Relaxed structures: Pb2SbNbO6

In Pb2SbNbO6, every Sb atom was replaced by As or Bi. Each began in the structure of Pb2SbNbO6, and the atoms and the lattice relaxed within its symmetry.

Pb2SbNbO6 (Amm2), unstable to distortion according to a learned potential, relaxed in PBE (VASP) (doubtful):
{"group": "Amm2", "cell": {"a": 7.995, "b": 6.224, "c": 7.624}, "sites": [["Nb", "2b", 0.5, 0, 0.4652], ["O", "4c", 0.2852, 0, 0.5763], ["O", "4d", 0, 0.2471, 0.3377], ["O", "4e", 0.5, 0.2369, 0.3234], ["Pb", "4c", 0.2382, 0, 0.8847], ["Sb", "2a", 0, 0, 0.5048]]}

Pb2AsNbO6 (Amm2), held on the lattice of Pb2SbNbO6, relaxed in PBE (VASP):
{"group": "Amm2", "cell": {"a": 7.987, "b": 6.229, "c": 7.664}, "sites": [["As", "2a", 0, 0, 0.4901], ["Nb", "2b", 0.5, 0, 0.4666], ["O", "4c", 0.2871, 0, 0.577], ["O", "4d", 0, 0.2236, 0.3475], ["O", "4e", 0.5, 0.2417, 0.3282], ["Pb", "4c", 0.2409, 0, 0.8759]]}
